Relaxed structures: TiNbGe4

Films of TiNbGe4 with (010) faces were cut to different thicknesses. Each has the bulk's composition, and bare surfaces. Indices refer to the conventional cell of the ordered crystal (Amm2). The in-plane lattice was held at the bulk's, and all atoms relaxed.

The (010) surface of TiNbGe4 (Amm2), 3.7 Å film, relaxed in PBE:
12
Lattice="14.4004 0 0 0 3.7474 0 0 0 14.8541" pbc="T T F"
Ge 13.478 0 5.639
Ge 1.185 1.874 5.768
Ge 10.159 1.874 6.683
Ge 4.087 0 6.864
Ti 8.267 0 7.165
Nb 6.024 1.874 7.391
Nb 13.224 1.874 7.463
Ti 1.067 0 7.689
Ge 11.287 0 7.99
Ge 2.959 1.874 8.171
Ge 8.386 1.874 9.086
Ge 6.278 0 9.215

The (010) surface of TiNbGe4 (Amm2), 5.6 Å film, relaxed in PBE:
18
Lattice="14.4004 0 0 0 3.7474 0 0 0 16.7083" pbc="T T F"
Ge 3.712 0 6.428
Ge 13.526 0 6.412
Ge 0.857 1.874 6.437
Ge 10.684 1.874 6.423
Ti 8.643 0 6.67
Nb 5.733 1.874 6.712
Ti 1.473 0 8.354
Ge 6.33 0 8.354
Ge 10.805 0 8.354
Ge 3.567 1.874 8.354
Ge 8.236 1.874 8.354
Nb 12.883 1.874 8.354
Ti 8.643 0 10.038
Nb 5.733 1.874 9.996
Ge 3.712 0 10.28
Ge 13.526 0 10.296
Ge 0.857 1.874 10.271
Ge 10.684 1.874 10.286

The (010) surface of TiNbGe4 (Amm2), 7.4 Å film, relaxed in PBE:
24
Lattice="14.4004 0 0 0 3.7474 0 0 0 18.5624" pbc="T T F"
Ge 13.504 0 6.172
Ge 0.801 1.874 6.298
Ge 3.847 0 6.409
Ge 10.61 1.874 6.436
Ti 8.562 0 6.854
Nb 5.843 1.874 6.882
Ti 1.488 0 8.209
Nb 12.867 1.874 8.229
Ge 10.789 0 8.285
Ge 3.583 1.874 8.255
Ge 6.317 0 8.598
Ge 8.192 1.874 8.574
Ge 13.517 0 9.965
Ge 0.992 1.874 9.989
Ge 3.589 0 10.277
Nb 5.667 1.874 10.333
Ge 10.783 1.874 10.308
Ti 8.688 0 10.354
Ti 1.362 0 11.708
Nb 13.043 1.874 11.681
Ge 3.41 1.874 12.127
Ge 11.048 0 12.153
Ge 8.001 1.874 12.264
Ge 6.304 0 12.39

The (010) surface of TiNbGe4 (Amm2), 9.3 Å film, relaxed in PBE:
30
Lattice="14.4004 0 0 0 3.7474 0 0 0 20.4166" pbc="T T F"
Ge 3.723 0 6.378
Ge 13.523 0 6.381
Ge 0.841 1.874 6.4
Ge 10.729 1.874 6.39
Ti 8.646 0 6.742
Nb 5.734 1.874 6.767
Ge 10.814 0 8.265
Ge 3.538 1.874 8.254
Ti 1.47 0 8.391
Ge 6.323 0 8.42
Ge 8.201 1.874 8.39
Nb 12.884 1.874 8.403
Ge 3.555 0 10.208
Ti 8.687 0 10.208
Ge 13.538 0 10.208
Ge 0.951 1.874 10.208
Nb 5.647 1.874 10.208
Ge 10.779 1.874 10.208
Ti 1.47 0 12.025
Ge 6.323 0 11.997
Ge 8.201 1.874 12.026
Nb 12.884 1.874 12.013
Ge 10.814 0 12.152
Ge 3.538 1.874 12.162
Nb 5.734 1.874 13.649
Ti 8.646 0 13.675
Ge 3.723 0 14.038
Ge 13.523 0 14.036
Ge 0.841 1.874 14.016
Ge 10.729 1.874 14.027
